Relaxed structures: Sr6Pt2Pd

The outermost plane of Pt on both faces of a (10-10) film of Sr6Pt2Pd was replaced by Ni, Cu or Au. The film has 18 atoms in its cell. They relaxed, at the in-plane lattice that an earlier step gave it.

A (10-10) film of Sr6Pt2Pd, about 13 Å thick (on the ordered crystal's own axes), relaxed in PBEsol:
18
Lattice="7.3237 0 0 0 7.0225 0 0 0 23.5922" pbc="T T F"
Sr 2.31 1.766 6.563
Pt 0 3.511 6.57
Sr 5.014 5.256 6.563
Pd 3.662 0 8.568
Sr 6.081 1.856 8.606
Sr 1.242 5.167 8.606
Sr 2.431 1.803 10.739
Sr 4.893 5.22 10.739
Pt 0 3.511 10.761
Pt 3.662 3.511 12.831
Sr 6.092 1.803 12.853
Sr 1.231 5.22 12.853
Pd 0 0 15.024
Sr 2.419 1.856 14.987
Sr 4.904 5.167 14.987
Sr 5.972 1.766 17.03
Pt 3.662 3.511 17.022
Sr 1.352 5.256 17.03

A (10-10) film of Sr6Pt2Pd, about 13 Å thick (on the ordered crystal's own axes), relaxed in r2SCAN:
18
Lattice="7.3237 0 0 0 7.0225 0 0 0 23.5922" pbc="T T F"
Sr 2.302 1.73 6.404
Pt 0 3.511 6.415
Sr 5.022 5.292 6.404
Pd 3.662 0 8.484
Sr 6.076 1.882 8.52
Sr 1.248 5.141 8.52
Sr 2.435 1.788 10.714
Pt 0 3.511 10.738
Sr 4.888 5.234 10.714
Sr 6.097 1.788 12.878
Pt 3.662 3.511 12.854
Sr 1.226 5.234 12.878
Pd 0 0 15.108
Sr 2.414 1.882 15.073
Sr 4.91 5.141 15.073
Sr 5.963 1.73 17.188
Pt 3.662 3.511 17.177
Sr 1.36 5.292 17.188

A (10-10) film of Sr6Pt2Pd, about 13 Å thick (on the ordered crystal's own axes), with Ni for the outermost Pt, relaxed in PBEsol:
18
Lattice="7.3237 0 0 0 7.0225 0 0 0 23.4668" pbc="T T F"
Sr 2.294 1.778 6.546
Sr 5.029 5.245 6.546
Ni 0 3.511 6.651
Pd 3.662 0 8.517
Sr 6.075 1.833 8.565
Sr 1.249 5.189 8.565
Sr 2.43 1.81 10.683
Pt 0 3.511 10.676
Sr 4.894 5.212 10.683
Sr 6.092 1.81 12.784
Pt 3.662 3.511 12.791
Sr 1.232 5.212 12.784
Sr 2.413 1.833 14.902
Sr 4.911 5.189 14.902
Pd 0 0 14.95
Ni 3.662 3.511 16.816
Sr 5.956 1.778 16.92
Sr 1.367 5.245 16.92

A (10-10) film of Sr6Pt2Pd, about 13 Å thick (on the ordered crystal's own axes), with Ni for the outermost Pt, relaxed in r2SCAN:
18
Lattice="7.3237 0 0 0 7.0225 0 0 0 23.4668" pbc="T T F"
Sr 2.29 1.731 6.374
Ni 0 3.511 6.442
Sr 5.034 5.291 6.374
Pd 3.662 0 8.43
Sr 6.075 1.875 8.471
Sr 1.249 5.148 8.471
Sr 2.432 1.792 10.652
Pt 0 3.511 10.67
Sr 4.892 5.231 10.652
Sr 6.094 1.792 12.814
Pt 3.662 3.511 12.797
Sr 1.23 5.231 12.814
Pd 0 0 15.037
Sr 2.413 1.875 14.996
Sr 4.911 5.148 14.996
Ni 3.662 3.511 17.025
Sr 5.952 1.731 17.093
Sr 1.372 5.291 17.093

A (10-10) film of Sr6Pt2Pd, about 13 Å thick (on the ordered crystal's own axes), with Cu for the outermost Pt, relaxed in PBEsol:
18
Lattice="7.3237 0 0 0 7.0225 0 0 0 23.4668" pbc="T T F"
Cu 0 3.511 6.328
Sr 2.431 1.702 6.536
Sr 4.893 5.321 6.536
Pd 3.662 0 8.568
Sr 6.079 1.827 8.554
Sr 1.245 5.196 8.554
Pt 0 3.511 10.639
Sr 2.43 1.817 10.691
Sr 4.893 5.206 10.691
Sr 6.092 1.817 12.776
Pt 3.662 3.511 12.828
Sr 1.232 5.206 12.776
Pd 0 0 14.898
Sr 2.417 1.827 14.913
Sr 4.907 5.196 14.913
Sr 6.093 1.702 16.931
Sr 1.231 5.321 16.931
Cu 3.662 3.511 17.138

A (10-10) film of Sr6Pt2Pd, about 13 Å thick (on the ordered crystal's own axes), with Cu for the outermost Pt, relaxed in r2SCAN:
18
Lattice="7.3237 0 0 0 7.0225 0 0 0 23.4668" pbc="T T F"
Cu 0 3.511 6.186
Sr 2.426 1.676 6.359
Sr 4.897 5.347 6.359
Pd 3.662 0 8.465
Sr 6.079 1.843 8.479
Sr 1.244 5.18 8.479
Pt 0 3.511 10.631
Sr 2.435 1.8 10.658
Sr 4.889 5.223 10.658
Sr 6.096 1.8 12.809
Pt 3.662 3.511 12.836
Sr 1.227 5.223 12.809
Pd 0 0 15.001
Sr 2.417 1.843 14.988
Sr 4.906 5.18 14.988
Sr 6.088 1.676 17.107
Sr 1.235 5.347 17.107
Cu 3.662 3.511 17.28

A (10-10) film of Sr6Pt2Pd, about 13 Å thick (on the ordered crystal's own axes), with Au for the outermost Pt, relaxed in PBEsol:
18
Lattice="7.3237 0 0 0 7.0225 0 0 0 23.4668" pbc="T T F"
Au 0 3.511 6.294
Sr 2.444 1.694 6.513
Sr 4.88 5.329 6.513
Pd 3.662 0 8.562
Sr 6.08 1.827 8.551
Sr 1.244 5.195 8.551
Pt 0 3.511 10.646
Sr 2.43 1.816 10.685
Sr 4.894 5.206 10.685
Sr 6.091 1.816 12.781
Pt 3.662 3.511 12.821
Sr 1.232 5.206 12.781
Pd 0 0 14.905
Sr 2.418 1.827 14.915
Sr 4.906 5.195 14.915
Sr 6.106 1.694 16.953
Sr 1.218 5.329 16.953
Au 3.662 3.511 17.173

A (10-10) film of Sr6Pt2Pd, about 13 Å thick (on the ordered crystal's own axes), with Au for the outermost Pt, relaxed in r2SCAN:
18
Lattice="7.3237 0 0 0 7.0225 0 0 0 23.4668" pbc="T T F"
Au 0 3.511 6.16
Sr 2.44 1.67 6.347
Sr 4.884 5.352 6.347
Pd 3.662 0 8.462
Sr 6.078 1.84 8.479
Sr 1.245 5.183 8.479
Pt 0 3.511 10.632
Sr 2.435 1.8 10.656
Sr 4.889 5.223 10.656
Sr 6.097 1.8 12.811
Pt 3.662 3.511 12.835
Sr 1.227 5.223 12.811
Pd 0 0 15.004
Sr 2.417 1.84 14.988
Sr 4.907 5.183 14.988
Sr 6.102 1.67 17.12
Sr 1.222 5.352 17.12
Au 3.662 3.511 17.307
